MnV3F14 (C2/m)

The starting structure is that of V2F7 (P-1), with the V on one of its sites replaced by Mn.

VASP relaxed the atoms and the lattice in PBE+U, with PBE PAW potentials (F, V_pv, Mn_pv), a 520 eV cutoff, Gaussian smearing of 0.05 eV, U = 3.25 eV on V d, U = 3.9 eV on Mn d and 4×4×4 k-points along the computed cell's own vectors. r2SCAN was run once at that geometry, with no U, from the same starting spins. The spins are collinear and spin–orbit coupling is left out, so no moment has an orbital part. An atom's moment is the part within a sphere round it, so the atoms' moments needn't add up to the cell's. In a test, such moments on V to Ni lay typically 0.2 to 0.4 μB from measured ordered moments. In a test, a search of spin orders like the one below ended with antiparallel spins for three in four known antiferromagnets, and with parallel ones for seven in eight ferromagnets.

Computing times, on virtual CPUs of a shared Intel Xeon server
Method | k-points | Work | Runs | Total CPU time
PBE+U (VASP) | 4×4×4 | 1 cell of 18 atoms, relaxed | 10 | 13 h
r2SCAN (VASP) | 4×4×4 | 1 cell of 18 atoms, fixed geometry | 1 | 12 h
A total includes any relaxation, mostly from another method's geometry, and further runs for band edges, spin states, other properties or references, whose cells and meshes can differ.

The PBE+U formation energy is against the pure elements, each relaxed by the same method but with no U on V or Mn. It includes the fitted corrections of Wang et al. (2021) that the Materials Project uses: −0.462 eV for each F, −1.700 eV for each V and −1.668 eV for each Mn. In a test on known compounds, such values lay typically 0.05 eV per atom from measured enthalpies, and over 0.18 in one case of ten. It doesn't show whether the crystal is stable against other compounds.

Property | Method and value
Net spin moment of the 18-atom cell | PBE+U gives 4.00 μB, r2SCAN gives 4.00 μB
Formation energy | PBE+U gives −3.022 eV/atom
Volume | PBE+U gives 16.14 Å³ per atom

In PBE+U the state given has antiparallel spins that don't cancel, and a gap at the computed k-points. Its spins started with sizes of 3 μB on V and 5 μB on Mn. The crystal was first relaxed from a start with parallel spins, and two other patterns of signs were then tried at that geometry. The lower lay 2 meV per atom of Mn or V below the first state, so it was relaxed in its turn and is the one given. The first had parallel spins, with a net moment of 8.00 μB for this cell. So small a difference leaves the true order open. The relaxation kept the symmetry of the atoms and their starting spins. Any distortions of under 0.02 Å were then averaged out. The crystal started in the space group P-1 and ended in C2/m. That change may belong to this one state at 0 K, and need not be seen in a sample.

The crystal is monoclinic (C2/m). Its 18-atom cell in extended XYZ format, in Å:
18
Lattice="6.848 -0.054 0.0853 3.3662 6.6854 -0.0871 3.477 2.3568 6.3189" pbc="T T T"
F 5.121 0.405 0.343
F 3.03 4.231 1.266
F 2.996 2.599 3.478
F 8.572 4.906 3.489
F 7.895 2.065 1.853
F 7.328 1.949 4.443
F 7.182 4.834 0.376
F 6.509 4.154 5.941
F 6.364 7.039 1.874
F 5.797 6.923 4.465
F 5.12 4.083 2.828
F 10.695 6.389 2.839
F 10.661 4.757 5.051
F 8.57 8.583 5.974
V 1.738 1.178 3.159
V 3.424 -0.027 0.043
V 3.422 4.521 3.116
Mn 1.683 3.343 -0.044

Spin moments in μB, in the same order of atoms:
PBE+U: 0.04 0.00 0.01 0.04 −0.03 0.01 0.00 0.00 0.01 −0.03 0.04 0.01 0.00 0.04 1.02 −0.98 −0.98 4.65
r2SCAN: 0.05 0.00 0.01 0.05 −0.03 0.01 0.00 0.00 0.01 −0.03 0.05 0.01 0.00 0.05 1.08 −0.95 −0.95 4.51